Relaxed structures: TiTaCu2Ge4

One point defect at a time was put into TiTaCu2Ge4: Ta-on-Cu antisite; Ge vacancy (next to 4 Ge, 2 Ta and 2 Ti); Ta vacancy. The perfect cell has 32 atoms. Its lattice was held, and the atoms relaxed.

TiTaCu2Ge4 (P4mm), relaxed in PBEsol:
{"group": "P4mm", "cell": {"a": 3.652, "c": 8.801}, "sites": [["Cu", "2c", 0, 0.5, 0.7345], ["Ge", "1a", 0, 0, 0.5489], ["Ge", "1b", 0.5, 0.5, 0.921], ["Ge", "2c", 0, 0.5, 0.2274], ["Ta", "1b", 0.5, 0.5, 0.4603], ["Ti", "1a", 0, 0, 0.999]]}

TiTaCu2Ge4 (P4mm), relaxed in r2SCAN+D3(BJ)-ATM+SOC:
{"group": "P4mm", "cell": {"a": 3.65, "c": 8.866}, "sites": [["Cu", "2c", 0, 0.5, 0.7343], ["Ge", "1a", 0, 0, 0.5501], ["Ge", "1b", 0.5, 0.5, 0.9193], ["Ge", "2c", 0, 0.5, 0.2278], ["Ta", "1b", 0.5, 0.5, 0.4595], ["Ti", "1a", 0, 0, 0.9996]]}

A neutral Ta-on-Cu antisite in TiTaCu2Ge4 (P4mm), 32-atom cell, relaxed in r2SCAN:
32
Lattice="0 -7.3228 0 -7.3228 0 0 3.6614 -3.6614 -8.9028" pbc="T T T"
Ti -3.683 -7.323 -8.839
Ti 0.022 -7.323 -8.839
Ge -3.659 -9.149 -6.875
Ge -0.002 -9.149 -6.875
Ge -1.831 -7.323 -6.865
Ge -3.659 -5.497 -6.875
Ge -0.002 -5.497 -6.875
Ge -1.831 -3.661 -6.919
Ge 1.831 -3.661 -6.883
Ge 1.831 -7.323 -6.831
Ta -1.831 -9.181 -4.868
Ta -1.831 -5.465 -4.868
Ta 1.831 -9.195 -4.785
Ta 1.831 -5.451 -4.785
Ge -3.589 -7.323 -4.065
Ge -0.073 -7.323 -4.065
Ge -3.635 -3.661 -4.039
Ge -0.026 -3.661 -4.039
Ta -5.492 -7.323 -2.368
Cu -1.831 -7.323 -2.351
Cu -3.62 -5.442 -2.366
Cu -0.042 -5.442 -2.366
Cu -5.492 -3.661 -2.379
Cu -1.831 -3.661 -2.355
Cu -3.62 -1.881 -2.366
Cu -0.042 -1.881 -2.366
Ge -1.831 -5.472 -0.683
Ge -5.492 -5.424 -0.66
Ge -5.492 -1.899 -0.66
Ge -1.831 -1.851 -0.683
Ti -3.621 -7.323 -0.04
Ti -0.041 -7.323 -0.04

A neutral Ta-on-Cu antisite in TiTaCu2Ge4 (P4mm), 32-atom cell, relaxed in PBEsol:
32
Lattice="0 -7.3032 0 -7.3032 0 0 3.6516 -3.6516 -8.8011" pbc="T T T"
Ti 0.023 -7.303 -8.752
Ti 3.629 -7.303 -8.752
Ge -3.651 -9.126 -6.803
Ge -0.001 -9.126 -6.803
Ge -1.826 -7.303 -6.793
Ge 1.826 -7.303 -6.762
Ge -3.651 -5.48 -6.803
Ge -0.001 -5.48 -6.803
Ge -1.826 -3.652 -6.844
Ge 1.826 -3.652 -6.812
Ta -1.826 -9.16 -4.802
Ta -1.826 -5.446 -4.802
Ta 1.826 -9.167 -4.719
Ta 1.826 -5.44 -4.719
Ge -3.581 -7.303 -4.044
Ge -0.071 -7.303 -4.044
Ge -3.63 -3.652 -4
Ge -0.022 -3.652 -4
Ta -5.477 -7.303 -2.341
Cu -1.826 -7.303 -2.334
Cu -3.614 -5.433 -2.336
Cu -0.038 -5.433 -2.336
Cu -5.477 -3.652 -2.336
Cu -1.826 -3.652 -2.325
Cu -3.614 -1.871 -2.336
Cu -0.038 -1.871 -2.336
Ge -1.826 -5.46 -0.66
Ge -1.826 -1.843 -0.66
Ge -5.477 -5.413 -0.621
Ge -5.477 -1.891 -0.621
Ti -3.616 -7.303 -0.048
Ti -0.036 -7.303 -0.048

A neutral Ta-on-Cu antisite in TiTaCu2Ge4 (P4mm), 32-atom cell, relaxed in r2SCAN+D3(BJ)-ATM+SOC:
32
Lattice="0 -7.2999 0 -7.2999 0 0 3.65 -3.65 -8.8659" pbc="T T T"
Ti -3.672 -7.3 -8.806
Ti 0.022 -7.3 -8.806
Ge -1.825 -3.65 -6.892
Ge 1.825 -3.65 -6.858
Ge -3.648 -9.121 -6.849
Ge -0.002 -9.121 -6.849
Ge -1.825 -7.3 -6.839
Ge 1.825 -7.3 -6.806
Ge -3.648 -5.479 -6.849
Ge -0.002 -5.479 -6.849
Ta -1.825 -9.153 -4.846
Ta 1.825 -9.165 -4.764
Ta -1.825 -5.447 -4.846
Ta 1.825 -5.435 -4.764
Ge -3.578 -7.3 -4.053
Ge -0.072 -7.3 -4.053
Ge -3.625 -3.65 -4.022
Ge -0.025 -3.65 -4.022
Ta -5.475 -7.3 -2.357
Cu -3.608 -5.425 -2.355
Cu -0.042 -5.425 -2.355
Cu -5.475 -3.65 -2.366
Cu -3.608 -1.875 -2.355
Cu -0.042 -1.875 -2.355
Cu -1.825 -7.3 -2.343
Cu -1.825 -3.65 -2.343
Ge -1.825 -5.456 -0.677
Ge -1.825 -1.844 -0.677
Ge -5.475 -5.407 -0.65
Ge -5.475 -1.893 -0.65
Ti -3.611 -7.3 -0.041
Ti -0.039 -7.3 -0.041

A neutral Ge vacancy (next to 4 Ge, 2 Ta and 2 Ti) in TiTaCu2Ge4 (P4mm), 32-atom cell, relaxed in r2SCAN:
{"group": "Imm2", "cell": {"a": 7.323, "b": 7.323, "c": 17.806}, "sites": [["Cu", "2a", 0, 0, 0.133], ["Cu", "2a", 0, 0, 0.6348], ["Cu", "2b", 0, 0.5, 0.1333], ["Cu", "2b", 0, 0.5, 0.6325], ["Cu", "8e", 0.2479, 0.2483, 0.1331], ["Ge", "2a", 0, 0, 0.3852], ["Ge", "2a", 0, 0, 0.8862], ["Ge", "2b", 0, 0.5, 0.8853], ["Ge", "4c", 0.2465, 0.5, 0.5381], ["Ge", "4c", 0.248, 0.5, 0.0406], ["Ge", "4d", 0, 0.2537, 0.7255], ["Ge", "4d", 0, 0.2545, 0.2283], ["Ge", "8e", 0.2358, 0.2639, 0.3847], ["Ta", "4c", 0.2423, 0, 0.7684], ["Ta", "4c", 0.2485, 0, 0.27], ["Ti", "4d", 0, 0.241, 0.5024], ["Ti", "4d", 0, 0.2487, 0.0001]]}

A neutral Ge vacancy (next to 4 Ge, 2 Ta and 2 Ti) in TiTaCu2Ge4 (P4mm), 32-atom cell, relaxed in PBEsol:
{"group": "Imm2", "cell": {"a": 7.303, "b": 7.303, "c": 17.602}, "sites": [["Cu", "2a", 0, 0, 0.1326], ["Cu", "2a", 0, 0, 0.6344], ["Cu", "2b", 0, 0.5, 0.1331], ["Cu", "2b", 0, 0.5, 0.6326], ["Cu", "8e", 0.2482, 0.2483, 0.1329], ["Ge", "2a", 0, 0, 0.3859], ["Ge", "2a", 0, 0, 0.8864], ["Ge", "2b", 0, 0.5, 0.8857], ["Ge", "4c", 0.2463, 0.5, 0.5369], ["Ge", "4c", 0.2477, 0.5, 0.0393], ["Ge", "4d", 0, 0.2536, 0.7265], ["Ge", "4d", 0, 0.254, 0.2287], ["Ge", "8e", 0.2339, 0.2655, 0.3852], ["Ta", "4c", 0.2432, 0, 0.7677], ["Ta", "4c", 0.2482, 0, 0.2696], ["Ti", "4d", 0, 0.2415, 0.5032], ["Ti", "4d", 0, 0.2486, 0.0006]]}

A neutral Ge vacancy (next to 4 Ge, 2 Ta and 2 Ti) in TiTaCu2Ge4 (P4mm), 32-atom cell, relaxed in r2SCAN+D3(BJ)-ATM+SOC:
{"group": "Imm2", "cell": {"a": 7.3, "b": 7.3, "c": 17.732}, "sites": [["Cu", "2a", 0, 0, 0.1329], ["Cu", "2a", 0, 0, 0.6346], ["Cu", "2b", 0, 0.5, 0.1332], ["Cu", "2b", 0, 0.5, 0.6324], ["Cu", "8e", 0.2479, 0.2482, 0.133], ["Ge", "2a", 0, 0, 0.3854], ["Ge", "2a", 0, 0, 0.8863], ["Ge", "2b", 0, 0.5, 0.8855], ["Ge", "4c", 0.2464, 0.5, 0.5378], ["Ge", "4c", 0.248, 0.5, 0.0404], ["Ge", "4d", 0, 0.2537, 0.7255], ["Ge", "4d", 0, 0.2544, 0.2283], ["Ge", "8e", 0.2356, 0.2641, 0.3849], ["Ta", "4c", 0.2425, 0, 0.7684], ["Ta", "4c", 0.2486, 0, 0.2699], ["Ti", "4d", 0, 0.2413, 0.5025], ["Ti", "4d", 0, 0.2487, 0.0003]]}

A neutral Ta vacancy in TiTaCu2Ge4 (P4mm), 32-atom cell, relaxed in r2SCAN:
{"group": "I4mm", "cell": {"a": 7.323, "c": 17.806}, "sites": [["Cu", "8d", 0, 0.2503, 0.8836], ["Cu", "8d", 0, 0.2536, 0.3844], ["Ge", "2a", 0, 0, 0.2939], ["Ge", "2a", 0, 0, 0.792], ["Ge", "4b", 0, 0.5, 0.2881], ["Ge", "8c", 0.2461, 0.2461, 0.4773], ["Ge", "8d", 0, 0.247, 0.6319], ["Ge", "8d", 0, 0.2489, 0.1362], ["Ta", "2a", 0, 0, 0.0175], ["Ta", "4b", 0, 0.5, 0.02], ["Ti", "8c", 0.2498, 0.2498, 0.2503]]}

A neutral Ta vacancy in TiTaCu2Ge4 (P4mm), 32-atom cell, relaxed in PBEsol:
{"group": "I4mm", "cell": {"a": 7.303, "c": 17.602}, "sites": [["Cu", "8d", 0, 0.2506, 0.8841], ["Cu", "8d", 0, 0.2531, 0.3836], ["Ge", "2a", 0, 0, 0.2918], ["Ge", "2a", 0, 0, 0.7914], ["Ge", "4b", 0, 0.5, 0.2871], ["Ge", "8c", 0.2444, 0.2444, 0.4784], ["Ge", "8d", 0, 0.247, 0.6321], ["Ge", "8d", 0, 0.249, 0.1364], ["Ta", "2a", 0, 0, 0.0171], ["Ta", "4b", 0, 0.5, 0.0194], ["Ti", "8c", 0.2496, 0.2496, 0.7507]]}

A neutral Ta vacancy in TiTaCu2Ge4 (P4mm), 32-atom cell, relaxed in r2SCAN+D3(BJ)-ATM+SOC:
{"group": "I4mm", "cell": {"a": 7.3, "c": 17.732}, "sites": [["Cu", "8d", 0, 0.2504, 0.8837], ["Cu", "8d", 0, 0.2533, 0.3842], ["Ge", "2a", 0, 0, 0.2935], ["Ge", "2a", 0, 0, 0.7919], ["Ge", "4b", 0, 0.5, 0.2879], ["Ge", "8c", 0.2455, 0.2455, 0.4775], ["Ge", "8d", 0, 0.2468, 0.6318], ["Ge", "8d", 0, 0.2489, 0.1363], ["Ta", "2a", 0, 0, 0.0174], ["Ta", "4b", 0, 0.5, 0.0199], ["Ti", "8c", 0.25, 0.25, 0.7504]]}
